Relaxed structures: MoFe4

In MoFe4, a fraction x of the Mo atoms was replaced by W. Every composition used one cell of 10 atoms with 2 of these sites, and the atoms and the lattice relaxed.

MoFe4 (Fmmm), spin-polarized, relaxed in r2SCAN (doubtful):
{"group": "Fmmm", "cell": {"a": 4.108, "b": 4.109, "c": 14.672}, "sites": [["Fe", "8i", 0, 0, 0.2016], ["Fe", "8i", 0, 0, 0.393], ["Mo", "4a", 0, 0, 0]]}

MoFe4 (started in Fmmm), spin-polarized, relaxed in PBEsol (doubtful: it relaxed to a cell whose proportions differ from the given one's by over 8%):
{"group": "I4/mmm", "cell": {"a": 2.86, "c": 14.46}, "sites": [["Fe", "4e", 0, 0, 0.2017], ["Fe", "4e", 0, 0, 0.3922], ["Mo", "2a", 0, 0, 0]]}

MoFe4 (started in Fmmm), spin-polarized, relaxed in r2SCAN+rVV10:
{"group": "I4/mmm", "cell": {"a": 2.895, "c": 14.63}, "sites": [["Fe", "4e", 0, 0, 0.2016], ["Fe", "4e", 0, 0, 0.3929], ["Mo", "2a", 0, 0, 0]]}

MoWFe8 (Cmmm), spin-polarized, relaxed in PBEsol (doubtful: it relaxed to a cell whose proportions differ from the given one's by over 8%):
{"group": "Cmmm", "cell": {"a": 4.057, "b": 14.412, "c": 4.057}, "sites": [["Fe", "4i", 0, 0.2016, 0], ["Fe", "4i", 0, 0.3924, 0], ["Fe", "4j", 0, 0.1075, 0.5], ["Fe", "4j", 0, 0.2982, 0.5], ["Mo", "2c", 0, 0.5, 0.5], ["W", "2a", 0, 0, 0]]}

MoWFe8 (Cmmm), spin-polarized, relaxed in r2SCAN+rVV10:
{"group": "Cmmm", "cell": {"a": 4.105, "b": 14.543, "c": 4.104}, "sites": [["Fe", "4i", 0, 0.2012, 0], ["Fe", "4i", 0, 0.3932, 0], ["Fe", "4j", 0, 0.1067, 0.5], ["Fe", "4j", 0, 0.2985, 0.5], ["Mo", "2c", 0, 0.5, 0.5], ["W", "2a", 0, 0, 0]]}

WFe4 (Fmmm), spin-polarized, relaxed in r2SCAN:
{"group": "Fmmm", "cell": {"a": 4.128, "b": 4.129, "c": 14.506}, "sites": [["Fe", "8i", 0, 0, 0.2011], ["Fe", "8i", 0, 0, 0.3938], ["W", "4a", 0, 0, 0]]}

WFe4 (Fmmm), spin-polarized, relaxed in PBEsol (doubtful: it relaxed to a cell whose proportions differ from the given one's by over 8%):
{"group": "Fmmm", "cell": {"a": 4.075, "b": 4.076, "c": 14.327}, "sites": [["Fe", "8i", 0, 0, 0.2016], ["Fe", "8i", 0, 0, 0.393], ["W", "4a", 0, 0, 0]]}

WFe4 (Fmmm), spin-polarized, relaxed in r2SCAN+rVV10:
{"group": "Fmmm", "cell": {"a": 4.114, "b": 4.115, "c": 14.459}, "sites": [["Fe", "8i", 0, 0, 0.2011], ["Fe", "8i", 0, 0, 0.3937], ["W", "4a", 0, 0, 0]]}

WFe4 (started in Fmmm), spin-polarized, relaxed in HSE06:
{"group": "I4/mmm", "cell": {"a": 3.017, "c": 14.343}, "sites": [["Fe", "4e", 0, 0, 0.2028], ["Fe", "4e", 0, 0, 0.3931], ["W", "2a", 0, 0, 0]]}
